Relaxed structures: Co4ZrTaSi4

Biaxial strain was applied to Co4ZrTaSi4 in the (001) plane. Positive strain is tensile. Indices refer to the conventional cell of the ordered crystal (Cmmm). On the tetragonal axes of the simpler crystal in which Ta and Zr aren't told apart, (001) is of the type {110}. The atoms and the rest of the lattice relaxed, so that the only stress is the imposed one.

Co4ZrTaSi4 (Cmmm), relaxed in rev-vdW-DF2 (VASP):
{"group": "Cmmm", "cell": {"a": 5.188, "b": 9.644, "c": 5.188}, "sites": [["Co", "8m", 0.25, 0.25, 0.2476], ["Si", "4i", 0, 0.3806, 0], ["Si", "4j", 0, 0.1209, 0.5], ["Ta", "2a", 0, 0, 0], ["Zr", "2c", 0, 0.5, 0.5]]}

Co4ZrTaSi4 (Cmmm), relaxed in r2SCAN+SOC (our DFT code):
{"group": "Cmmm", "cell": {"a": 5.168, "b": 9.615, "c": 5.169}, "sites": [["Co", "8m", 0.25, 0.25, 0.2475], ["Si", "4i", 0, 0.38, 0], ["Si", "4j", 0, 0.1214, 0.5], ["Ta", "2a", 0, 0, 0], ["Zr", "2c", 0, 0.5, 0.5]]}

Co4ZrTaSi4 (Cmmm), relaxed in MS-B86bl (VASP):
{"group": "Cmmm", "cell": {"a": 5.173, "b": 9.612, "c": 5.174}, "sites": [["Co", "8m", 0.25, 0.25, 0.2476], ["Si", "4i", 0, 0.3803, 0], ["Si", "4j", 0, 0.1211, 0.5], ["Ta", "2a", 0, 0, 0], ["Zr", "2c", 0, 0.5, 0.5]]}

Co4ZrTaSi4 (Cmmm), -1.6% biaxial strain in the (001) plane, relaxed in r2SCAN (our DFT code):
{"group": "Cmmm", "cell": {"a": 5.085, "b": 9.465, "c": 5.218}, "sites": [["Co", "8m", 0.25, 0.25, 0.2474], ["Si", "4i", 0, 0.38, 0], ["Si", "4j", 0, 0.1216, 0.5], ["Ta", "2a", 0, 0, 0], ["Zr", "2c", 0, 0.5, 0.5]]}

Co4ZrTaSi4 (Cmmm), -1.6% biaxial strain in the (001) plane, relaxed in PBEsol (our DFT code):
{"group": "Cmmm", "cell": {"a": 5.072, "b": 9.444, "c": 5.208}, "sites": [["Co", "8m", 0.25, 0.25, 0.2474], ["Si", "4i", 0, 0.3802, 0], ["Si", "4j", 0, 0.1213, 0.5], ["Ta", "2a", 0, 0, 0], ["Zr", "2c", 0, 0.5, 0.5]]}

Co4ZrTaSi4 (Cmmm), -1.6% biaxial strain in the (001) plane, relaxed in r2SCAN+SOC (our DFT code):
{"group": "Cmmm", "cell": {"a": 5.085, "b": 9.462, "c": 5.219}, "sites": [["Co", "8m", 0.25, 0.25, 0.2473], ["Si", "4i", 0, 0.38, 0], ["Si", "4j", 0, 0.1216, 0.5], ["Ta", "2a", 0, 0, 0], ["Zr", "2c", 0, 0.5, 0.5]]}

Co4ZrTaSi4 (Cmmm), -1.6% biaxial strain in the (001) plane, relaxed in MS-B86bl (VASP):
{"group": "Cmmm", "cell": {"a": 5.09, "b": 9.458, "c": 5.224}, "sites": [["Co", "8m", 0.25, 0.25, 0.2474], ["Si", "4i", 0, 0.3802, 0], ["Si", "4j", 0, 0.1213, 0.5], ["Ta", "2a", 0, 0, 0], ["Zr", "2c", 0, 0.5, 0.5]]}

Co4ZrTaSi4 (Cmmm), -1.6% biaxial strain in the (001) plane, relaxed in HSE06 (our DFT code):
{"group": "Cmmm", "cell": {"a": 5.071, "b": 9.402, "c": 5.202}, "sites": [["Co", "8m", 0.25, 0.25, 0.2476], ["Si", "4i", 0, 0.3786, 0], ["Si", "4j", 0, 0.1227, 0.5], ["Ta", "2a", 0, 0, 0], ["Zr", "2c", 0, 0.5, 0.5]]}

Co4ZrTaSi4 (Cmmm), -0.8% biaxial strain in the (001) plane, relaxed in r2SCAN (our DFT code):
{"group": "Cmmm", "cell": {"a": 5.126, "b": 9.542, "c": 5.192}, "sites": [["Co", "8m", 0.25, 0.25, 0.2475], ["Si", "4i", 0, 0.38, 0], ["Si", "4j", 0, 0.1215, 0.5], ["Ta", "2a", 0, 0, 0], ["Zr", "2c", 0, 0.5, 0.5]]}

Co4ZrTaSi4 (Cmmm), -0.8% biaxial strain in the (001) plane, relaxed in PBEsol (our DFT code):
{"group": "Cmmm", "cell": {"a": 5.113, "b": 9.521, "c": 5.18}, "sites": [["Co", "8m", 0.25, 0.25, 0.2475], ["Si", "4i", 0, 0.3803, 0], ["Si", "4j", 0, 0.1212, 0.5], ["Ta", "2a", 0, 0, 0], ["Zr", "2c", 0, 0.5, 0.5]]}

Co4ZrTaSi4 (Cmmm), -0.8% biaxial strain in the (001) plane, relaxed in r2SCAN+SOC (our DFT code):
{"group": "Cmmm", "cell": {"a": 5.126, "b": 9.539, "c": 5.193}, "sites": [["Co", "8m", 0.25, 0.25, 0.2474], ["Si", "4i", 0, 0.38, 0], ["Si", "4j", 0, 0.1215, 0.5], ["Ta", "2a", 0, 0, 0], ["Zr", "2c", 0, 0.5, 0.5]]}

Co4ZrTaSi4 (Cmmm), -0.8% biaxial strain in the (001) plane, relaxed in MS-B86bl (VASP):
{"group": "Cmmm", "cell": {"a": 5.132, "b": 9.535, "c": 5.198}, "sites": [["Co", "8m", 0.25, 0.25, 0.2475], ["Si", "4i", 0, 0.3803, 0], ["Si", "4j", 0, 0.1211, 0.5], ["Ta", "2a", 0, 0, 0], ["Zr", "2c", 0, 0.5, 0.5]]}

Co4ZrTaSi4 (Cmmm), -0.8% biaxial strain in the (001) plane, relaxed in HSE06 (our DFT code):
{"group": "Cmmm", "cell": {"a": 5.112, "b": 9.478, "c": 5.178}, "sites": [["Co", "8m", 0.25, 0.25, 0.2477], ["Si", "4i", 0, 0.3786, 0], ["Si", "4j", 0, 0.1227, 0.5], ["Ta", "2a", 0, 0, 0], ["Zr", "2c", 0, 0.5, 0.5]]}

Co4ZrTaSi4 (Cmmm), +0.8% biaxial strain in the (001) plane, relaxed in r2SCAN (our DFT code):
{"group": "Cmmm", "cell": {"a": 5.209, "b": 9.696, "c": 5.146}, "sites": [["Co", "8m", 0.25, 0.25, 0.2476], ["Si", "4i", 0, 0.38, 0], ["Si", "4j", 0, 0.1214, 0.5], ["Ta", "2a", 0, 0, 0], ["Zr", "2c", 0, 0.5, 0.5]]}

Co4ZrTaSi4 (Cmmm), +0.8% biaxial strain in the (001) plane, relaxed in PBEsol (our DFT code):
{"group": "Cmmm", "cell": {"a": 5.196, "b": 9.674, "c": 5.132}, "sites": [["Co", "8m", 0.25, 0.25, 0.2477], ["Si", "4i", 0, 0.3803, 0], ["Si", "4j", 0, 0.1211, 0.5], ["Ta", "2a", 0, 0, 0], ["Zr", "2c", 0, 0.5, 0.5]]}

Co4ZrTaSi4 (Cmmm), +0.8% biaxial strain in the (001) plane, relaxed in r2SCAN+SOC (our DFT code):
{"group": "Cmmm", "cell": {"a": 5.209, "b": 9.693, "c": 5.147}, "sites": [["Co", "8m", 0.25, 0.25, 0.2475], ["Si", "4i", 0, 0.38, 0], ["Si", "4j", 0, 0.1214, 0.5], ["Ta", "2a", 0, 0, 0], ["Zr", "2c", 0, 0.5, 0.5]]}

Co4ZrTaSi4 (Cmmm), +0.8% biaxial strain in the (001) plane, relaxed in MS-B86bl (VASP):
{"group": "Cmmm", "cell": {"a": 5.215, "b": 9.689, "c": 5.151}, "sites": [["Co", "8m", 0.25, 0.25, 0.2477], ["Si", "4i", 0, 0.3803, 0], ["Si", "4j", 0, 0.121, 0.5], ["Ta", "2a", 0, 0, 0], ["Zr", "2c", 0, 0.5, 0.5]]}

Co4ZrTaSi4 (Cmmm), +0.8% biaxial strain in the (001) plane, relaxed in HSE06 (our DFT code):
{"group": "Cmmm", "cell": {"a": 5.195, "b": 9.631, "c": 5.135}, "sites": [["Co", "8m", 0.25, 0.25, 0.2479], ["Si", "4i", 0, 0.3785, 0], ["Si", "4j", 0, 0.1227, 0.5], ["Ta", "2a", 0, 0, 0], ["Zr", "2c", 0, 0.5, 0.5]]}

Co4ZrTaSi4 (Cmmm), +1.6% biaxial strain in the (001) plane, relaxed in r2SCAN (our DFT code):
{"group": "Cmmm", "cell": {"a": 5.25, "b": 9.773, "c": 5.125}, "sites": [["Co", "8m", 0.25, 0.25, 0.2477], ["Si", "4i", 0, 0.38, 0], ["Si", "4j", 0, 0.1214, 0.5], ["Ta", "2a", 0, 0, 0], ["Zr", "2c", 0, 0.5, 0.5]]}

Co4ZrTaSi4 (Cmmm), +1.6% biaxial strain in the (001) plane, relaxed in PBEsol (our DFT code):
{"group": "Cmmm", "cell": {"a": 5.237, "b": 9.751, "c": 5.11}, "sites": [["Co", "8m", 0.25, 0.25, 0.2477], ["Si", "4i", 0, 0.3803, 0], ["Si", "4j", 0, 0.121, 0.5], ["Ta", "2a", 0, 0, 0], ["Zr", "2c", 0, 0.5, 0.5]]}

Co4ZrTaSi4 (Cmmm), +1.6% biaxial strain in the (001) plane, relaxed in rev-vdW-DF2 (VASP):
{"group": "Cmmm", "cell": {"a": 5.271, "b": 9.798, "c": 5.143}, "sites": [["Co", "8m", 0.25, 0.25, 0.2477], ["Si", "4i", 0, 0.3805, 0], ["Si", "4j", 0, 0.1208, 0.5], ["Ta", "2a", 0, 0, 0], ["Zr", "2c", 0, 0.5, 0.5]]}

Co4ZrTaSi4 (Cmmm), +1.6% biaxial strain in the (001) plane, relaxed in r2SCAN+SOC (our DFT code):
{"group": "Cmmm", "cell": {"a": 5.251, "b": 9.77, "c": 5.126}, "sites": [["Co", "8m", 0.25, 0.25, 0.2476], ["Si", "4i", 0, 0.38, 0], ["Si", "4j", 0, 0.1214, 0.5], ["Ta", "2a", 0, 0, 0], ["Zr", "2c", 0, 0.5, 0.5]]}

Co4ZrTaSi4 (Cmmm), +1.6% biaxial strain in the (001) plane, relaxed in MS-B86bl (VASP):
{"group": "Cmmm", "cell": {"a": 5.256, "b": 9.766, "c": 5.131}, "sites": [["Co", "8m", 0.25, 0.25, 0.2478], ["Si", "4i", 0, 0.3802, 0], ["Si", "4j", 0, 0.121, 0.5], ["Ta", "2a", 0, 0, 0], ["Zr", "2c", 0, 0.5, 0.5]]}

Co4ZrTaSi4 (Cmmm), +1.6% biaxial strain in the (001) plane, relaxed in HSE06 (our DFT code):
{"group": "Cmmm", "cell": {"a": 5.236, "b": 9.708, "c": 5.115}, "sites": [["Co", "8m", 0.25, 0.25, 0.248], ["Si", "4i", 0, 0.3784, 0], ["Si", "4j", 0, 0.1227, 0.5], ["Ta", "2a", 0, 0, 0], ["Zr", "2c", 0, 0.5, 0.5]]}

Co4ZrTaSi4 (Cmmm), +1.6% biaxial strain in the (001) plane, other dimensions held, relaxed in r2SCAN (our DFT code):
{"group": "Cmmm", "cell": {"a": 5.25, "b": 9.773, "c": 5.168}, "sites": [["Co", "8m", 0.25, 0.25, 0.2476], ["Si", "4i", 0, 0.3798, 0], ["Si", "4j", 0, 0.1217, 0.5], ["Ta", "2a", 0, 0, 0], ["Zr", "2c", 0, 0.5, 0.5]]}

Co4ZrTaSi4 (Cmmm), +1.6% biaxial strain in the (001) plane, other dimensions held, relaxed in PBEsol (our DFT code):
{"group": "Cmmm", "cell": {"a": 5.237, "b": 9.751, "c": 5.155}, "sites": [["Co", "8m", 0.25, 0.25, 0.2476], ["Si", "4i", 0, 0.3801, 0], ["Si", "4j", 0, 0.1213, 0.5], ["Ta", "2a", 0, 0, 0], ["Zr", "2c", 0, 0.5, 0.5]]}

Co4ZrTaSi4 (Cmmm), +1.6% biaxial strain in the (001) plane, other dimensions held, relaxed in r2SCAN+SOC (our DFT code):
{"group": "Cmmm", "cell": {"a": 5.251, "b": 9.77, "c": 5.169}, "sites": [["Co", "8m", 0.25, 0.25, 0.2475], ["Si", "4i", 0, 0.3798, 0], ["Si", "4j", 0, 0.1216, 0.5], ["Ta", "2a", 0, 0, 0], ["Zr", "2c", 0, 0.5, 0.5]]}

Co4ZrTaSi4 (Cmmm), +1.6% biaxial strain in the (001) plane, other dimensions held, relaxed in MS-B86bl (VASP):
{"group": "Cmmm", "cell": {"a": 5.256, "b": 9.766, "c": 5.174}, "sites": [["Co", "8m", 0.25, 0.25, 0.2477], ["Si", "4i", 0, 0.3801, 0], ["Si", "4j", 0, 0.1212, 0.5], ["Ta", "2a", 0, 0, 0], ["Zr", "2c", 0, 0.5, 0.5]]}

Co4ZrTaSi4 (Cmmm), +1.6% biaxial strain in the (001) plane, other dimensions held, relaxed in HSE06 (our DFT code):
{"group": "Cmmm", "cell": {"a": 5.236, "b": 9.708, "c": 5.156}, "sites": [["Co", "8m", 0.25, 0.25, 0.2479], ["Si", "4i", 0, 0.3782, 0], ["Si", "4j", 0, 0.1229, 0.5], ["Ta", "2a", 0, 0, 0], ["Zr", "2c", 0, 0.5, 0.5]]}
